Ba3Cd3SiGe2 (R32)

Ba3Cd3SiGe2 was modelled from BaAlGe (P-6m2) by replacing 33.3% of the Ge by Si in an ordered pattern, then replacing Al by Cd.

The geometry is from PBE (VASP, 520 eV cutoff) under symmetry constraints. Values from the machine-learned potential SevenNet-0 follow a separate relaxation.

Computing times, on virtual CPUs of a shared server
Method | k-points | One run
PBE (VASP) | 6×6×6 | 3.4 min on 2 CPUs
SevenNet-0 | n/a | under 1 s on 1 CPU
One run is the wall time to compute the 9-atom cell from scratch, at fixed geometry with those k-points, plus any analysis of its bands, orbitals and charges, which differs between methods.

The density of states is a broadened average over interpolated bands, and can be 20% or more from the value at the Fermi level itself.

data_Ba3Cd3SiGe2
_symmetry_space_group_name_H-M 'R32'
_symmetry_Int_Tables_number 155
_cell_length_a 8.077
_cell_length_b 8.077
_cell_length_c 14.878
_cell_angle_alpha 90
_cell_angle_beta 90
_cell_angle_gamma 120
loop_
_atom_site_label
_atom_site_fract_x
_atom_site_fract_y
_atom_site_fract_z
Cd1 0 0.3283 0
Si1 0 0 0
Ge1 0 0 0.3331
Ba1 0 0.6669 0.5

At 0 K, SevenNet-0 finds no imaginary vibration in a supercell of 72 atoms.

Formation energy (eV/atom): PBE gives −0.425, SevenNet-0 gives −0.478
Volume per atom (Å³): PBE gives 31.13, SevenNet-0 gives 31.44
Bulk modulus (GPa): SevenNet-0 gives 41
Density of states at E_F (states/eV per atom): PBE gives 0.34

It has no band gap in PBE.